Computed properties of VNb3C2P2 (P3m1)

This crystal was modelled from TiNb3C2P2 (P3m1) by replacing Ti by V.

The DFT code relaxed the cell in r2SCAN, with the DFT code's soft PAW datasets, plane waves to 500 eV, Gaussian smearing of 0.1 eV. A copy was also relaxed with the hybrid HSE06 and PBEsol.

Computing times, on virtual CPUs of a shared Intel Xeon server
Method | k-points | One run
r2SCAN | 14×14×3 | 3.1 min on 1 CPU
PBEsol | 14×14×3 | 91 s on 1 CPU
r2SCAN+SOC | 14×14×3 | 6.3 min on 1 CPU
HSE06 | 11×11×3 | 2.4 min on 4 CPUs
One run is the wall time to compute the 8-atom cell from scratch, at fixed geometry with those k-points, plus any analysis of its bands, orbitals and charges, which differs between methods.

The formation energy's elemental references include diamond-cubic C and orthorhombic P. HSE06 tends to make a metal's bands too wide and its moments too large, so a GGA is often nearer to measurement. The density of states is a broadened average over interpolated bands, and can be 20% or more from the value at the Fermi level itself.

{"space_group": "P3m1 (No. 156)", "abc_angstrom": [3.254, 3.254, 11.354], "angles": [90, 90, 120], "sites": [["C", "1c", 0.6667, 0.3333, 0.3962], ["C", "1c", 0.6667, 0.3333, 0.9124], ["P", "1a", 0, 0, 0.6538], ["P", "1b", 0.3333, 0.6667, 0.1383], ["V", "1a", 0, 0, 0.9986], ["Nb", "1a", 0, 0, 0.2925], ["Nb", "1b", 0.3333, 0.6667, 0.4992], ["Nb", "1b", 0.3333, 0.6667, 0.8075]]}

At 0 K, r2SCAN finds no imaginary vibration at the zone centre.

Formation energy (eV/atom): r2SCAN gives −0.870, HSE06 gives −0.903, PBEsol gives −0.854
Volume per atom (Å³): r2SCAN gives 13.01, HSE06 gives 12.74, PBEsol gives 12.70
Bulk modulus (GPa): PBEsol gives 241
Density of states at E_F (states/eV per atom): r2SCAN gives 0.37, HSE06 gives 0.29, PBEsol gives 0.38
Shear modulus (GPa): PBEsol gives 153
Debye temperature from elasticity (K): PBEsol gives 672

It has no band gap in r2SCAN, and the states at the Fermi level are mainly Nb d and V d. It has none in HSE06 either.